Relaxed structures: PdCdSi

Hydrostatic pressure was applied to PdCdSi. The atoms and the lattice relaxed at each pressure.

PdCdSi (Fmmm), at 1.5 GPa, relaxed in PBEsol (VASP):
{"group": "Fmmm", "cell": {"a": 5.447, "b": 7.891, "c": 9.192}, "sites": [["Cd", "8h", 0, 0.1724, 0], ["Pd", "8f", 0.25, 0.25, 0.25], ["Si", "8i", 0, 0, 0.3556]]}

PdCdSi (Fmmm), at 3 GPa, relaxed in PBEsol (VASP):
{"group": "Fmmm", "cell": {"a": 5.427, "b": 7.855, "c": 9.166}, "sites": [["Cd", "8h", 0, 0.1722, 0], ["Pd", "8f", 0.25, 0.25, 0.25], ["Si", "8i", 0, 0, 0.3562]]}

PdCdSi (Fmmm), at 4.5 GPa, relaxed in PBEsol (VASP):
{"group": "Fmmm", "cell": {"a": 5.408, "b": 7.823, "c": 9.141}, "sites": [["Cd", "8h", 0, 0.172, 0], ["Pd", "8f", 0.25, 0.25, 0.25], ["Si", "8i", 0, 0, 0.3567]]}
